Relaxed structures: Sr2Co2O5

One point defect at a time was put into Sr2Co2O5: O vacancy (next to 2 Co); Co vacancy (14-fold site); Sr vacancy. The perfect cell has 36 atoms. Its lattice was held, and the atoms relaxed.

Sr2Co2O5 (P4/mmm), spin-polarized, relaxed in PBE (Quantum ESPRESSO):
{"group": "P4/mmm", "cell": {"a": 5.528, "c": 3.696}, "sites": [["Co", "1b", 0, 0, 0.5], ["Co", "1d", 0.5, 0.5, 0.5], ["O", "1a", 0, 0, 0], ["O", "4k", 0.2657, 0.2657, 0.5], ["Sr", "2f", 0, 0.5, 0]]}

A neutral O vacancy (next to 2 Co) in Sr2Co2O5 (P4/mmm), 36-atom cell, spin-polarized, relaxed in PBE (Quantum ESPRESSO):
{"group": "I4/mmm", "cell": {"a": 7.818, "c": 14.783}, "sites": [["Co", "4e", 0, 0, 0.1281], ["Co", "4e", 0, 0, 0.3755], ["Co", "8g", 0, 0.5, 0.1213], ["O", "2b", 0, 0, 0.5], ["O", "4e", 0, 0, 0.2533], ["O", "16n", 0, 0.2564, 0.1162], ["O", "16n", 0, 0.2684, 0.3747], ["Sr", "8f", 0.25, 0.25, 0.25], ["Sr", "8h", 0.2448, 0.2448, 0.5]]}

A neutral Co vacancy (14-fold site) in Sr2Co2O5 (P4/mmm), 36-atom cell, spin-polarized, relaxed in PBE (Quantum ESPRESSO):
{"group": "I4/mmm", "cell": {"a": 7.818, "c": 14.783}, "sites": [["Co", "2b", 0, 0, 0.5], ["Co", "4c", 0, 0.5, 0], ["Co", "4d", 0, 0.5, 0.25], ["Co", "4e", 0, 0, 0.255], ["O", "4e", 0, 0, 0.1377], ["O", "4e", 0, 0, 0.3746], ["O", "8i", 0, 0.2769, 0], ["O", "8j", 0, 0.2632, 0.5], ["O", "16n", 0, 0.2671, 0.2538], ["Sr", "16m", 0.2402, 0.2402, 0.1214]]}

A neutral Sr vacancy in Sr2Co2O5 (P4/mmm), 36-atom cell, spin-polarized, relaxed in PBE (Quantum ESPRESSO):
{"group": "Fmmm", "cell": {"a": 11.056, "b": 11.056, "c": 14.783}, "sites": [["Co", "16m", 0, 0.2365, 0.1238], ["Co", "16n", 0.2458, 0, 0.1262], ["O", "8c", 0, 0.25, 0.25], ["O", "8h", 0, 0.2474, 0], ["O", "32p", 0.1336, 0.1187, 0.1313], ["O", "32p", 0.1355, 0.1158, 0.3774], ["Sr", "4b", 0, 0, 0.5], ["Sr", "8e", 0.25, 0.25, 0], ["Sr", "8f", 0.25, 0.25, 0.25], ["Sr", "8i", 0, 0, 0.2529]]}
